Relaxed structures: Fe2Pt3Ni3

In Fe2Pt3Ni3, every Fe atom was replaced by Mn, Co or Pd. Each began in the structure of Fe2Pt3Ni3, and the atoms and the lattice relaxed within its symmetry.

Pd2Pt3Ni3 (Pmmm), held on the lattice of Fe2Pt3Ni3, spin-polarized, relaxed in PBEsol (Quantum ESPRESSO):
{"group": "Pmmm", "cell": {"a": 3.631, "b": 3.734, "c": 7.417}, "sites": [["Ni", "1b", 0.5, 0, 0], ["Ni", "1e", 0, 0.5, 0], ["Ni", "1g", 0, 0.5, 0.5], ["Pd", "2q", 0, 0, 0.2378], ["Pt", "1d", 0.5, 0, 0.5], ["Pt", "2t", 0.5, 0.5, 0.2401]]}
